ScTi2Nb3Mo3Ga3 (Cmm2)

This crystal was modelled from TiNbMoGa (P4mm) by replacing 33.3% of the Ti by Sc in an ordered pattern.

Our DFT code relaxed the cell in r2SCAN, with our DFT code's soft PAW datasets, plane waves to 500 eV, Gaussian smearing of 0.1 eV. A copy was also relaxed with the hybrid HSE06 (our DFT code), PBEsol (our DFT code) and the machine-learned potential PET-OMAD-S.

Computing times, on virtual CPUs of a shared AMD EPYC server
Method | k-points | One run
r2SCAN (our DFT code) | 7×5×7 | 2.6 min on 1 CPU
PBEsol (our DFT code) | 7×5×7 | 73 s on 1 CPU
r2SCAN+SOC (our DFT code) | 7×5×7 | 2.6 min on 2 CPUs
MS-PBEl (VASP) | 7×5×7 | not given
HSE03 (our DFT code) | 7×5×7 | 75 s on 8 CPUs
HSE06 (our DFT code) | 7×5×7 | 84 s on 8 CPUs
PET-OMAD-S | n/a | under 1 s on 1 CPU
One run is the wall time to compute the 12-atom cell from scratch, at fixed geometry with those k-points, plus any analysis of its bands, orbitals and charges, which differs between methods.

HSE06 tends to make a metal's bands too wide and its moments too large, so a GGA is often nearer to measurement. The density of states is a broadened average over interpolated bands, and can be 20% or more from the value at the Fermi level itself.

Orthorhombic, Cmm2 (No. 35), with a = 4.674 Å, b = 14.020 Å, c = 6.058 Å
Sc 2a (0, 0, 0.990)
Ti 4e (0, 0.3325, 0.002)
Ga 2b (0, 1/2, 0.744), 4e (0, 0.1699, 0.747)
Nb 2a (0, 0, 0.484), 4e (0, 0.3342, 0.488)
Mo 2b (0, 1/2, 0.251), 4e (0, 0.1689, 0.247)

Property | r2SCAN | HSE06 | PBEsol | PET-OMAD-S
Formation energy (eV/atom) | −0.330 | −0.345 | −0.314 | −0.308
Volume per atom (Å³) | 16.54 | 16.47 | 16.13 | 16.16
Bulk modulus (GPa) | n/a | n/a | 161 | 148
Density of states within 0.4 eV of E_F (states/eV per atom) | 0.53 | 0.39 | 0.57 | n/a
Shear modulus (GPa) | n/a | n/a | 75 | 63
Debye temperature from elasticity (K) | n/a | n/a | 407 | 374

It has no band gap in r2SCAN. It has none in HSE03 or HSE06 either.

At 0 K, r2SCAN finds no imaginary vibration at the zone centre. Its r2SCAN energy of mixing from TiNbMoGa and ScNbMoGa in the P4mm structure is +6 meV/atom.